Crystal record: RbNaTa2O6 (Amm2)

This crystal was modelled from KNaTa2O6 (Amm2; itself made from KNbO3 by substitution) by replacing K by Rb.

Method
Structure relaxed by PBEsol in the program VASP. Also run on that structure: the hybrid HSE06@PBE (GPAW). Relaxed separately: the machine-learned potential SevenNet-0 and r2SCAN+rVV10 (VASP).

Computing times, on virtual CPUs of a shared Intel Xeon server
Method | k-points | One run
PBEsol (VASP) | 3×6×6 | not given
r2SCAN+rVV10 (VASP) | 3×6×6 | not given
HSE06@PBE (GPAW) | 2×3×3 | 1.9 min on 2 CPUs
SevenNet-0 | n/a | under 1 s on 1 CPU
One run is the wall time to compute the 10-atom cell from scratch, at fixed geometry with those k-points, plus any analysis of its bands, orbitals and charges, which differs between methods.

The relaxed crystal lies within 0.1 Å of the higher symmetry P4/mmm. In a test of crystals so near a higher symmetry, about one in twenty had stopped over 1 meV per atom short of its minimum. Relaxed with PBEsol (ABINIT) in place of PBEsol (VASP), this cell has a mean distance to the nearest neighbour of 2.10 Å in place of 2.14 Å, so its geometry is uncertain.

Properties
Property | PBEsol | HSE06@PBE | SevenNet-0 | r2SCAN+rVV10
Band gap (eV) | 2.11 | 3.93 | n/a | 2.63
Formation energy (eV/atom) | −2.698 | n/a | −2.637 | −2.933
Volume per atom (Å³) | 12.68 | n/a | 13.12 | 12.64
Harmonic-mean electron mass (m_e) | 0.395 | n/a | n/a | 0.424
Mean electronic permittivity | 5.55 | n/a | n/a | n/a
Highest TO phonon at Γ (cm⁻¹) | 859 | n/a | 817 | n/a

In PBEsol the gap is indirect; the valence edge is mainly O p; the conduction edge is mainly Ta d. In ABINIT, PBEsol gives a harmonic-mean electron mass of 0.431 m_e.

Stability
At 0 K, PBEsol finds a vibration that is very soft or unstable.

Structure
Orthorhombic, Amm2 (No. 38), with a = 7.970 Å, b = 5.641 Å, c = 5.641 Å
O 8f (0.241, 0.250, 0.273), 2a (0, 0, 0.023), 2b (1/2, 0, 0.022)
Na 2a (0, 0, 0.519)
Rb 2b (1/2, 0, 0.521)
Ta 4c (0.246, 0, 0.020)

Ta has 6 O at 1.96 to 2.02 Å.